Relaxed structures: Co2NiAg

In Co2NiAg, every Ni atom was replaced by Ti or Ir. Each began in the structure of Co2NiAg, and the atoms and the lattice relaxed within its symmetry.

Co2NiAg (Pmm2), spin-polarized, relaxed in PBEsol (VASP):
{"group": "Pmm2", "cell": {"a": 2.57, "b": 4.183, "c": 4.478}, "sites": [["Ag", "1d", 0.5, 0.5, 0.1613], ["Co", "1a", 0, 0, 0.3602], ["Co", "1c", 0.5, 0, 0.8145], ["Ni", "1b", 0, 0.5, 0.6641]]}

Co2TiAg (Pmm2), held on the lattice of Co2NiAg, spin-polarized, relaxed in PBEsol (VASP):
{"group": "Pmm2", "cell": {"a": 2.57, "b": 4.183, "c": 4.478}, "sites": [["Ag", "1d", 0.5, 0.5, 0.1624], ["Co", "1a", 0, 0, 0.3467], ["Co", "1c", 0.5, 0, 0.8297], ["Ti", "1b", 0, 0.5, 0.6613]]}
